Crystal record: YAlSi2 (P-3m1)

The starting structure is a calculated one from the Alexandria database (agm002135435).

Our DFT code relaxed the cell in r2SCAN, with our DFT code's soft PAW datasets, plane waves to 500 eV, Gaussian smearing of 0.1 eV. A copy was also relaxed with PBEsol (our DFT code) and the machine-learned potential MACE-MPA-0.

Computing times, on virtual CPUs of a shared AMD EPYC server
Method | k-points | One run
r2SCAN (our DFT code) | 10×10×4 | 38 s on 1 CPU
r2SCAN (VASP) | 10×10×4 | not given
PBEsol (our DFT code) | 10×10×4 | 19 s on 1 CPU
r2SCAN+SOC (our DFT code) | 10×10×4 | 66 s on 1 CPU
TM (VASP) | 10×10×4 | not given
MS1 (VASP) | 10×10×4 | not given
HSE06 (our DFT code) | 10×10×4 | 37 s on 6 CPUs
MACE-MPA-0 | n/a | under 1 s on 1 CPU
One run is the wall time to compute the 8-atom cell from scratch, at fixed geometry with those k-points, plus any analysis of its bands, orbitals and charges, which differs between methods.

The density of states is a broadened average over interpolated bands, and can be 20% or more from the value at the Fermi level itself.

Formation energy (eV/atom): r2SCAN gives −0.495, PBEsol gives −0.499, MACE-MPA-0 gives −0.462
Volume per atom (Å³): r2SCAN gives 19.65, PBEsol gives 19.18, MACE-MPA-0 gives 19.65
Bulk modulus (GPa): PBEsol gives 87, MACE-MPA-0 gives 85
Density of states at E_F (states/eV per atom): r2SCAN gives 0.27, PBEsol gives 0.29
Shear modulus (GPa): PBEsol gives 43, MACE-MPA-0 gives 40
Debye temperature from elasticity (K): PBEsol gives 421, MACE-MPA-0 gives 409
Highest phonon at Γ (cm⁻¹): PBEsol gives 396, MACE-MPA-0 gives 360

It has no band gap in r2SCAN, and the states at the Fermi level are mainly Y d and Si p. It has none in HSE06 either.

At 0 K, PBEsol finds no imaginary vibration at the zone centre.

The crystal is trigonal (P-3m1). Its primitive cell in POSCAR format:
YAlSi2
1.0
2.0552 -3.5598 0
2.0552 3.5598 0
0 0 10.7416
Al Si Y
2 4 2
Direct
0.6667 0.3333 0.4139
0.3333 0.6667 0.5861
0.6667 0.3333 0.0069
0.3333 0.6667 0.9931
0.6667 0.3333 0.6513
0.3333 0.6667 0.3487
0 0 0.1768
0 0 0.8232